Relaxed structures: SnGeSb4Te8

Biaxial strain was applied to SnGeSb4Te8 in the (001) plane. Positive strain is tensile. Indices refer to the conventional cell of the ordered crystal (Cm). The atoms and the rest of the lattice relaxed, so that the only stress is the imposed one.

SnGeSb4Te8 (Cm), -2.4% biaxial strain in the (001) plane, relaxed in PBEsol (VASP):
{"group": "Cm", "cell": {"a": 13.274, "b": 5.887, "c": 12.248, "beta": 113.97}, "sites": [["Ge", "2a", 0.0182, 0, 0.0142], ["Sb", "2a", 0.0106, 0.5, 0.268], ["Sb", "2a", 0.0173, 0.5, 0.7741], ["Sb", "2a", 0.2388, 0.5, 0.1315], ["Sb", "2a", 0.2447, 0.5, 0.636], ["Sn", "2a", 0.0177, 0, 0.5119], ["Te", "2a", 0.2408, 0, 0.0826], ["Te", "2a", 0.2462, 0.5, 0.3674], ["Te", "2a", 0.2527, 0.5, 0.8721], ["Te", "2a", 0.2534, 0, 0.5899], ["Te", "2a", 0.4884, 0, 0.004], ["Te", "2a", 0.4891, 0, 0.5047], ["Te", "2a", 0.4897, 0.5, 0.2403], ["Te", "2a", 0.4925, 0.5, 0.7535]]}

SnGeSb4Te8 (Cm), -1.2% biaxial strain in the (001) plane, relaxed in PBEsol (VASP):
{"group": "Cm", "cell": {"a": 13.437, "b": 5.96, "c": 12.203, "beta": 114.74}, "sites": [["Ge", "2a", 0.0194, 0, 0.0135], ["Sb", "2a", 0.0123, 0.5, 0.2671], ["Sb", "2a", 0.0178, 0.5, 0.7724], ["Sb", "2a", 0.239, 0.5, 0.1313], ["Sb", "2a", 0.2447, 0.5, 0.6356], ["Sn", "2a", 0.0181, 0, 0.5118], ["Te", "2a", 0.2404, 0, 0.0853], ["Te", "2a", 0.2458, 0.5, 0.368], ["Te", "2a", 0.2513, 0.5, 0.8719], ["Te", "2a", 0.2526, 0, 0.5916], ["Te", "2a", 0.4883, 0.5, 0.2404], ["Te", "2a", 0.4897, 0, 0.0033], ["Te", "2a", 0.49, 0, 0.5038], ["Te", "2a", 0.4906, 0.5, 0.754]]}

SnGeSb4Te8 (Cm), +1.2% biaxial strain in the (001) plane, relaxed in PBEsol (VASP):
{"group": "Cm", "cell": {"a": 13.763, "b": 6.104, "c": 12.162, "beta": 116.28}, "sites": [["Ge", "2a", 0.4788, 0.5, 0.9893], ["Sb", "2a", 0.2556, 0, 0.3628], ["Sb", "2a", 0.2609, 0, 0.8667], ["Sb", "2a", 0.4813, 0, 0.2316], ["Sb", "2a", 0.4853, 0, 0.7357], ["Sn", "2a", 0.4812, 0.5, 0.4907], ["Te", "2a", 0.0072, 0.5, 0.9997], ["Te", "2a", 0.0077, 0.5, 0.4993], ["Te", "2a", 0.0125, 0, 0.2474], ["Te", "2a", 0.0146, 0, 0.7615], ["Te", "2a", 0.2489, 0.5, 0.4037], ["Te", "2a", 0.2507, 0, 0.1244], ["Te", "2a", 0.2551, 0, 0.6275], ["Te", "2a", 0.2604, 0.5, 0.9097]]}

SnGeSb4Te8 (Cm), +2.4% biaxial strain in the (001) plane, relaxed in PBEsol (VASP):
{"group": "Cm", "cell": {"a": 13.927, "b": 6.177, "c": 12.149, "beta": 117.02}, "sites": [["Ge", "2a", 0.4776, 0.5, 0.9909], ["Sb", "2a", 0.256, 0, 0.3619], ["Sb", "2a", 0.2609, 0, 0.8657], ["Sb", "2a", 0.4808, 0, 0.2335], ["Sb", "2a", 0.4841, 0, 0.737], ["Sn", "2a", 0.4807, 0.5, 0.4925], ["Te", "2a", 0.0055, 0.5, 0.0012], ["Te", "2a", 0.0063, 0.5, 0.501], ["Te", "2a", 0.0142, 0, 0.2485], ["Te", "2a", 0.0162, 0, 0.7627], ["Te", "2a", 0.2496, 0.5, 0.4014], ["Te", "2a", 0.2519, 0, 0.122], ["Te", "2a", 0.2556, 0, 0.6246], ["Te", "2a", 0.2606, 0.5, 0.9071]]}

SnGeSb4Te8 (Cm), +2.4% biaxial strain in the (001) plane, other dimensions held, relaxed in PBEsol (VASP):
{"group": "Cm", "cell": {"a": 13.926, "b": 6.177, "c": 12.235, "beta": 116.06}, "sites": [["Ge", "2a", 0.4765, 0.5, 0.9898], ["Sb", "2a", 0.2557, 0, 0.3621], ["Sb", "2a", 0.2607, 0, 0.8662], ["Sb", "2a", 0.4811, 0, 0.2319], ["Sb", "2a", 0.4837, 0, 0.7354], ["Sn", "2a", 0.4797, 0.5, 0.4913], ["Te", "2a", 0.0037, 0.5, 0.9981], ["Te", "2a", 0.004, 0.5, 0.4978], ["Te", "2a", 0.0148, 0, 0.2476], ["Te", "2a", 0.0167, 0, 0.7616], ["Te", "2a", 0.2502, 0.5, 0.4034], ["Te", "2a", 0.2544, 0, 0.1263], ["Te", "2a", 0.2574, 0, 0.6289], ["Te", "2a", 0.2615, 0.5, 0.9097]]}
